Relaxed structures: ScInAl2O6

One point defect at a time was put into ScInAl2O6: In-on-Al antisite (site 2 of 2); In vacancy; Sc vacancy. The perfect cell has 40 atoms. Its lattice was held, and the atoms relaxed.

A neutral In-on-Al antisite (site 2 of 2) in ScInAl2O6 (R3), 40-atom cell, relaxed in PBEsol (VASP):
{"group": "R3", "cell": {"a": 10.22, "c": 13.253}, "sites": [["Al", "3a", 0, 0, 0.3502], ["Al", "9b", 0.0005, 0.4993, 0.3493], ["Al", "9b", 0.0005, 0.5011, 0.853], ["In", "3a", 0, 0, 0.1314], ["In", "3a", 0, 0, 0.8567], ["In", "9b", 0.006, 0.5014, 0.1297], ["O", "9b", 0.0014, 0.192, 0.5905], ["O", "9b", 0.0068, 0.3049, 0.091], ["O", "9b", 0.0083, 0.6938, 0.5863], ["O", "9b", 0.0084, 0.808, 0.0861], ["O", "9b", 0.0207, 0.8561, 0.7463], ["O", "9b", 0.0299, 0.1622, 0.2591], ["O", "9b", 0.1701, 0.4763, 0.5934], ["O", "9b", 0.1731, 0.1355, 0.4226], ["Sc", "3a", 0, 0, 0.6309], ["Sc", "9b", 0.1697, 0.8287, 0.9696]]}

A neutral In vacancy in ScInAl2O6 (R3), 40-atom cell, spin-polarized, relaxed in PBEsol (VASP):
{"group": "R3", "cell": {"a": 10.22, "c": 13.253}, "sites": [["Al", "3a", 0, 0, 0.3357], ["Al", "3a", 0, 0, 0.8533], ["Al", "9b", 0.0073, 0.501, 0.8525], ["Al", "9b", 0.1666, 0.3333, 0.6826], ["In", "9b", 0.0028, 0.5016, 0.1287], ["O", "9b", 0.0041, 0.6959, 0.5895], ["O", "9b", 0.0047, 0.303, 0.0896], ["O", "9b", 0.0057, 0.1965, 0.5899], ["O", "9b", 0.0112, 0.7911, 0.0874], ["O", "9b", 0.0263, 0.1679, 0.2631], ["O", "9b", 0.0266, 0.8684, 0.7548], ["O", "9b", 0.173, 0.0328, 0.9242], ["O", "9b", 0.1733, 0.1361, 0.4216], ["Sc", "3a", 0, 0, 0.6326], ["Sc", "9b", 0.0021, 0.4998, 0.6323]]}

A neutral Sc vacancy in ScInAl2O6 (R3), 40-atom cell, spin-polarized, relaxed in PBEsol (VASP):
{"group": "R3", "cell": {"a": 10.22, "c": 13.253}, "sites": [["Al", "3a", 0, 0, 0.3499], ["Al", "3a", 0, 0, 0.8404], ["Al", "9b", 0.0007, 0.5004, 0.8511], ["Al", "9b", 0.0058, 0.5065, 0.3499], ["In", "3a", 0, 0, 0.1279], ["In", "9b", 0.0029, 0.5026, 0.1263], ["O", "9b", 0.0001, 0.6958, 0.5931], ["O", "9b", 0.0063, 0.3044, 0.0866], ["O", "9b", 0.0092, 0.8064, 0.0874], ["O", "9b", 0.0106, 0.2215, 0.5882], ["O", "9b", 0.0227, 0.1593, 0.256], ["O", "9b", 0.0332, 0.8636, 0.7651], ["O", "9b", 0.1687, 0.034, 0.9266], ["O", "9b", 0.176, 0.137, 0.4207], ["Sc", "9b", 0.0033, 0.4999, 0.6314]]}
